Relaxed structures: Sr2MnO2Cl2

In Sr2MnO2Cl2, every Sr atom was replaced by Ca, Ba or Pb. Each began in the structure of Sr2MnO2Cl2, and the atoms and the lattice relaxed within its symmetry.

Sr2MnO2Cl2 (I4/mmm), spin-polarized, relaxed in r2SCAN+rVV10:
{"group": "I4/mmm", "cell": {"a": 4.136, "c": 14.998}, "sites": [["Cl", "4e", 0, 0, 0.1832], ["Mn", "2a", 0, 0, 0], ["O", "4c", 0, 0.5, 0], ["Sr", "4e", 0, 0, 0.3918]]}

Sr2MnO2Cl2 (I4/mmm), spin-polarized, relaxed in rVV10:
{"group": "I4/mmm", "cell": {"a": 4.083, "c": 15.426}, "sites": [["Cl", "4e", 0, 0, 0.1848], ["Mn", "2a", 0, 0, 0], ["O", "4c", 0, 0.5, 0], ["Sr", "4e", 0, 0, 0.3906]]}

Ca2MnO2Cl2 (I4/mmm), spin-polarized, unstable to distortion according to a learned potential, relaxed in r2SCAN+rVV10:
{"group": "I4/mmm", "cell": {"a": 4.031, "c": 14.321}, "sites": [["Ca", "4e", 0, 0, 0.3943], ["Cl", "4e", 0, 0, 0.1857], ["Mn", "2a", 0, 0, 0], ["O", "4c", 0, 0.5, 0]]}

Ca2MnO2Cl2 (I4/mmm), spin-polarized, unstable to distortion according to a learned potential, relaxed in rVV10:
{"group": "I4/mmm", "cell": {"a": 3.938, "c": 14.847}, "sites": [["Ca", "4e", 0, 0, 0.3936], ["Cl", "4e", 0, 0, 0.185], ["Mn", "2a", 0, 0, 0], ["O", "4c", 0, 0.5, 0]]}

Ba2MnO2Cl2 (I4/mmm), spin-polarized, not the ground state, relaxed in rVV10:
{"group": "I4/mmm", "cell": {"a": 4.248, "c": 16.141}, "sites": [["Ba", "4e", 0, 0, 0.3883], ["Cl", "4e", 0, 0, 0.1831], ["Mn", "2a", 0, 0, 0], ["O", "4c", 0, 0.5, 0]]}

Pb2MnO2Cl2 (I4/mmm), spin-polarized, unstable to distortion according to a learned potential, relaxed in rVV10:
{"group": "I4/mmm", "cell": {"a": 4.163, "c": 15.7}, "sites": [["Cl", "4e", 0, 0, 0.1785], ["Mn", "2a", 0, 0, 0], ["O", "4c", 0, 0.5, 0], ["Pb", "4e", 0, 0, 0.3909]]}

Ba2MnO2Cl2 (I4/mmm), held on the lattice of Sr2MnO2Cl2, spin-polarized, relaxed in r2SCAN+rVV10:
{"group": "I4/mmm", "cell": {"a": 4.136, "c": 15.0}, "sites": [["Ba", "4e", 0, 0, 0.3859], ["Cl", "4e", 0, 0, 0.1825], ["Mn", "2a", 0, 0, 0], ["O", "4c", 0, 0.5, 0]]}

Ba2MnO2Cl2 (I4/mmm), held on the lattice of Sr2MnO2Cl2, spin-polarized, relaxed in rVV10:
{"group": "I4/mmm", "cell": {"a": 4.083, "c": 15.426}, "sites": [["Ba", "4e", 0, 0, 0.3853], ["Cl", "4e", 0, 0, 0.1859], ["Mn", "2a", 0, 0, 0], ["O", "4c", 0, 0.5, 0]]}
